Relaxed structures: Ti2V2Mn

Films of Ti2V2Mn were cut with (110) or (101) faces. Each has the bulk's composition, and bare surfaces. Indices refer to the conventional cell of the ordered crystal (I4/mmm). The in-plane lattice was held at the bulk's, and all atoms relaxed.

The (110) surface of Ti2V2Mn (I4/mmm), 8.5 Å film, relaxed in r2SCAN:
20
Lattice="4.309 0 0 -2.1545 7.5559 0 0 0 19.3813" pbc="T T F"
Mn 2.154 0 6.641
Ti 0 1.399 6.581
V 2.154 3.118 6.572
V 0 4.438 6.572
Ti 2.154 6.157 6.581
Mn 0 0 8.599
Ti 2.154 1.437 8.629
V 0 3.163 8.566
V 2.154 4.393 8.566
Ti 0 6.119 8.629
Mn 2.154 0 10.783
Ti 0 1.437 10.753
V 2.154 3.163 10.815
V 0 4.393 10.815
Ti 2.155 6.119 10.753
Mn 0 0 12.74
Ti 2.154 1.399 12.8
V 0 3.118 12.81
V 2.154 4.438 12.81
Ti 0 6.157 12.8

The (110) surface of Ti2V2Mn (I4/mmm), 8.5 Å film, relaxed in PBEsol:
20
Lattice="4.2542 0 0 -2.1271 7.5134 0 0 0 19.3813" pbc="T T F"
Ti 0 1.391 6.586
V 2.127 3.097 6.613
V 0 4.417 6.613
Ti 2.127 6.122 6.586
Mn 2.127 0 6.677
Mn 0 0 8.6
Ti 2.127 1.439 8.642
V 0 3.12 8.577
V 2.127 4.394 8.577
Ti 0 6.074 8.642
Ti 0 1.439 10.74
Ti 2.127 6.074 10.74
Mn 2.127 0 10.781
V 2.127 3.12 10.804
V 0 4.394 10.804
Mn 0 0 12.704
Ti 2.127 1.391 12.795
V 0 3.097 12.768
V 2.127 4.417 12.768
Ti 0 6.122 12.795

The (101) surface of Ti2V2Mn (I4/mmm), 11.8 Å film, relaxed in r2SCAN:
20
Lattice="3.0469 0 0 -1.5235 7.7079 0 0 0 24.2434" pbc="T T F"
Ti 1.523 0.697 6.611
V 1.523 3.799 7.168
Mn 1.523 7.09 7.749
V 0 2.344 8.202
Ti 0 5.378 8.807
Ti 1.523 0.477 9.518
V 1.523 3.42 9.902
Mn 1.523 6.522 10.641
V 0 1.998 11.292
Ti 0 4.838 11.774
Ti 0 7.608 12.469
V 1.523 2.74 12.952
Mn 1.523 5.924 13.602
V 0 1.318 14.342
Ti 0 4.261 14.725
Ti 0 7.068 15.436
V 1.523 2.394 16.042
Mn 1.523 5.356 16.494
V 0 0.939 17.075
Ti 0 4.042 17.632

The (101) surface of Ti2V2Mn (I4/mmm), 11.8 Å film, relaxed in PBEsol:
20
Lattice="3.0082 0 0 -1.5041 7.6625 0 0 0 24.2434" pbc="T T F"
Ti 1.504 0.69 6.663
V 1.504 3.758 7.204
Mn 1.504 7.045 7.787
V 0 2.311 8.261
Ti 0 5.318 8.797
Ti 1.504 0.461 9.562
V 1.504 3.411 9.936
Mn 1.504 6.466 10.649
V 0 1.931 11.32
Ti 0 4.81 11.746
Ti 0 7.563 12.497
V 1.504 2.779 12.924
Mn 1.504 5.907 13.595
V 0 1.299 14.308
Ti 0 4.25 14.682
Ti 0 7.055 15.447
V 1.504 2.399 15.983
Mn 1.504 5.328 16.456
V 0 0.952 17.04
Ti 0 4.02 17.58
